Relaxed structures: NbPtGa

A uniaxial stress strained NbPtGa along [001]. Positive strain is tensile. The atoms and the rest of the lattice relaxed, so that the only stress is the imposed one.

NbPtGa (F-43m), relaxed in MS-PBEl (VASP):
{"group": "F-43m", "cell": {"a": 6.009}, "sites": [["Ga", "4b", 0, 0, 0.5], ["Nb", "4a", 0, 0, 0], ["Pt", "4c", 0.25, 0.25, 0.25]]}

NbPtGa (F-43m), -1% uniaxial strain along [001], relaxed in r2SCAN (VASP):
{"group": "I-4m2", "cell": {"a": 4.277, "c": 5.966}, "sites": [["Ga", "2b", 0, 0, 0.5], ["Nb", "2a", 0, 0, 0], ["Pt", "2c", 0, 0.5, 0.25]]}

NbPtGa (F-43m), -1% uniaxial strain along [001], relaxed in PBEsol (Quantum ESPRESSO):
{"group": "I-4m2", "cell": {"a": 4.253, "c": 5.932}, "sites": [["Ga", "2b", 0, 0, 0.5], ["Nb", "2a", 0, 0, 0], ["Pt", "2c", 0, 0.5, 0.25]]}

NbPtGa (F-43m), -1% uniaxial strain along [001], relaxed in LDA (GPAW):
{"group": "I-4m2", "cell": {"a": 4.222, "c": 5.888}, "sites": [["Ga", "2b", 0, 0, 0.5], ["Nb", "2a", 0, 0, 0], ["Pt", "2c", 0, 0.5, 0.25]]}

NbPtGa (F-43m), -1% uniaxial strain along [001], relaxed in MS-PBEl (VASP):
{"group": "I-4m2", "cell": {"a": 4.266, "c": 5.949}, "sites": [["Ga", "2b", 0, 0, 0.5], ["Nb", "2a", 0, 0, 0], ["Pt", "2d", 0, 0.5, 0.75]]}

NbPtGa (F-43m), +1% uniaxial strain along [001], relaxed in r2SCAN (VASP):
{"group": "I-4m2", "cell": {"a": 4.245, "c": 6.087}, "sites": [["Ga", "2b", 0, 0, 0.5], ["Nb", "2a", 0, 0, 0], ["Pt", "2d", 0, 0.5, 0.75]]}

NbPtGa (F-43m), +1% uniaxial strain along [001], relaxed in PBEsol (Quantum ESPRESSO):
{"group": "I-4m2", "cell": {"a": 4.221, "c": 6.052}, "sites": [["Ga", "2b", 0, 0, 0.5], ["Nb", "2a", 0, 0, 0], ["Pt", "2d", 0, 0.5, 0.75]]}

NbPtGa (F-43m), +1% uniaxial strain along [001], relaxed in LDA (GPAW):
{"group": "I-4m2", "cell": {"a": 4.19, "c": 6.007}, "sites": [["Ga", "2b", 0, 0, 0.5], ["Nb", "2a", 0, 0, 0], ["Pt", "2d", 0, 0.5, 0.75]]}

NbPtGa (F-43m), +1% uniaxial strain along [001], relaxed in MS-PBEl (VASP):
{"group": "I-4m2", "cell": {"a": 4.233, "c": 6.069}, "sites": [["Ga", "2b", 0, 0, 0.5], ["Nb", "2a", 0, 0, 0], ["Pt", "2d", 0, 0.5, 0.75]]}

NbPtGa (F-43m), +2% uniaxial strain along [001], relaxed in r2SCAN (VASP):
{"group": "I-4m2", "cell": {"a": 4.23, "c": 6.147}, "sites": [["Ga", "2b", 0, 0, 0.5], ["Nb", "2a", 0, 0, 0], ["Pt", "2d", 0, 0.5, 0.75]]}

NbPtGa (F-43m), +2% uniaxial strain along [001], relaxed in PBEsol (Quantum ESPRESSO):
{"group": "I-4m2", "cell": {"a": 4.205, "c": 6.112}, "sites": [["Ga", "2b", 0, 0, 0.5], ["Nb", "2a", 0, 0, 0], ["Pt", "2d", 0, 0.5, 0.75]]}

NbPtGa (F-43m), +2% uniaxial strain along [001], relaxed in LDA (GPAW):
{"group": "I-4m2", "cell": {"a": 4.175, "c": 6.067}, "sites": [["Ga", "2b", 0, 0, 0.5], ["Nb", "2a", 0, 0, 0], ["Pt", "2d", 0, 0.5, 0.75]]}

NbPtGa (F-43m), +2% uniaxial strain along [001], relaxed in MS-PBEl (VASP):
{"group": "I-4m2", "cell": {"a": 4.217, "c": 6.129}, "sites": [["Ga", "2b", 0, 0, 0.5], ["Nb", "2a", 0, 0, 0], ["Pt", "2d", 0, 0.5, 0.75]]}

NbPtGa (F-43m), +2% uniaxial strain along [001], other dimensions held, relaxed in r2SCAN (VASP):
{"group": "I-4m2", "cell": {"a": 4.261, "c": 6.147}, "sites": [["Ga", "2b", 0, 0, 0.5], ["Nb", "2a", 0, 0, 0], ["Pt", "2d", 0, 0.5, 0.75]]}

NbPtGa (F-43m), +2% uniaxial strain along [001], other dimensions held, relaxed in PBEsol (Quantum ESPRESSO):
{"group": "I-4m2", "cell": {"a": 4.237, "c": 6.112}, "sites": [["Ga", "2b", 0, 0, 0.5], ["Nb", "2a", 0, 0, 0], ["Pt", "2d", 0, 0.5, 0.75]]}

NbPtGa (F-43m), +2% uniaxial strain along [001], other dimensions held, relaxed in LDA (GPAW):
{"group": "I-4m2", "cell": {"a": 4.206, "c": 6.067}, "sites": [["Ga", "2b", 0, 0, 0.5], ["Nb", "2a", 0, 0, 0], ["Pt", "2d", 0, 0.5, 0.75]]}

NbPtGa (F-43m), +2% uniaxial strain along [001], other dimensions held, relaxed in MS-PBEl (VASP):
{"group": "I-4m2", "cell": {"a": 4.249, "c": 6.129}, "sites": [["Ga", "2b", 0, 0, 0.5], ["Nb", "2a", 0, 0, 0], ["Pt", "2d", 0, 0.5, 0.75]]}
